Relaxed structures: BaPtPdAl2

Films of BaPtPdAl2 with (110) faces were cut to different thicknesses. Each has the bulk's composition, and bare surfaces. Indices refer to the conventional cell of the ordered crystal (Cmme). On the tetragonal axes of the simpler crystal in which Al and Pd aren't told apart, (110) is of the type {100}. The in-plane lattice was held at the bulk's, and all atoms relaxed.

The (110) surface of BaPtPdAl2 (Cmme), 4.5 Å film, relaxed in r2SCAN:
10
Lattice="10.3871 0 0 0 4.5071 0 0 0 15.2318" pbc="T T F"
Ba 8.173 2.457 5.84
Al 4.39 4.182 6.739
Al 1.54 2.296 6.786
Pd 0.42 0.053 6.867
Pt 3.843 1.927 7.499
Pt 6.544 0.463 7.733
Al 8.847 0.093 8.446
Pd 9.967 2.336 8.365
Al 5.997 2.715 8.492
Ba 2.214 4.44 9.392

The (110) surface of BaPtPdAl2 (Cmme), 4.5 Å film, relaxed in PBEsol:
10
Lattice="10.3155 0 0 0 4.4591 0 0 0 15.2318" pbc="T T F"
Ba 8.24 2.451 5.76
Al 4.178 4.122 6.836
Pd 0.476 0.055 6.9
Al 1.603 2.275 6.877
Pt 6.461 0.47 7.486
Pt 3.855 1.894 7.746
Pd 9.84 2.309 8.332
Al 8.713 0.089 8.355
Al 6.137 2.701 8.395
Ba 2.075 4.372 9.472

The (110) surface of BaPtPdAl2 (Cmme), 6.7 Å film, relaxed in r2SCAN:
15
Lattice="10.3871 0 0 0 4.5071 0 0 0 17.4637" pbc="T T F"
Ba 7.929 2.335 6.305
Al 1.272 2.335 6.37
Pt 3.86 2.335 6.641
Pd 0.143 0.081 6.713
Al 5.02 0.081 6.755
Ba 2.422 0.081 8.732
Pt 6.558 0.081 8.732
Al 9.104 0.081 8.732
Al 5.225 2.335 8.732
Pd 10.315 2.335 8.732
Al 5.02 0.081 10.709
Pd 0.143 0.081 10.751
Pt 3.86 2.335 10.823
Al 1.272 2.335 11.094
Ba 7.929 2.335 11.159

The (110) surface of BaPtPdAl2 (Cmme), 6.7 Å film, relaxed in PBEsol:
15
Lattice="10.3155 0 0 0 4.4591 0 0 0 17.4637" pbc="T T F"
Al 1.268 2.31 6.392
Ba 7.877 2.31 6.371
Pt 3.821 2.31 6.644
Pd 0.141 0.081 6.734
Al 4.976 0.081 6.747
Ba 2.423 0.081 8.732
Pt 6.516 0.081 8.732
Al 9.037 0.081 8.732
Al 5.195 2.31 8.732
Pd 10.254 2.31 8.732
Pd 0.141 0.081 10.73
Al 4.976 0.081 10.716
Pt 3.821 2.31 10.82
Al 1.268 2.31 11.072
Ba 7.877 2.31 11.092

The (110) surface of BaPtPdAl2 (Cmme), 8.9 Å film, relaxed in r2SCAN:
20
Lattice="10.3871 0 0 0 4.5071 0 0 0 19.6955" pbc="T T F"
Ba 7.957 2.349 6.29
Al 1.344 2.349 6.381
Pd 0.244 0.095 6.677
Al 5.026 0.095 6.712
Pt 3.886 2.349 6.7
Pt 6.558 0.095 8.669
Al 9.198 0.095 8.674
Pd 10.384 2.349 8.686
Ba 2.482 0.095 8.798
Al 5.207 2.349 8.824
Al 5.18 0.095 10.872
Ba 7.905 2.349 10.897
Pd 0.003 0.095 11.009
Al 1.189 2.349 11.022
Pt 3.829 2.349 11.026
Pt 6.501 0.095 12.996
Al 5.361 2.348 12.983
Pd 10.143 2.349 13.019
Al 9.043 0.095 13.315
Ba 2.43 0.095 13.405

The (110) surface of BaPtPdAl2 (Cmme), 8.9 Å film, relaxed in PBEsol:
20
Lattice="10.3155 0 0 0 4.4591 0 0 0 19.6955" pbc="T T F"
Al 1.329 2.323 6.407
Ba 7.907 2.323 6.366
Pd 0.221 0.094 6.716
Al 4.99 0.094 6.704
Pt 3.849 2.323 6.705
Pt 6.518 0.094 8.676
Al 9.12 0.094 8.716
Pd 10.311 2.323 8.688
Ba 2.479 0.094 8.789
Al 5.175 2.323 8.827
Al 5.141 0.094 10.869
Ba 7.837 2.324 10.907
Pd 0.005 0.094 11.007
Al 1.196 2.324 10.98
Pt 3.797 2.324 11.02
Pt 6.466 0.094 12.991
Al 5.326 2.324 12.992
Pd 10.094 2.324 12.98
Ba 2.409 0.094 13.329
Al 8.987 0.094 13.288
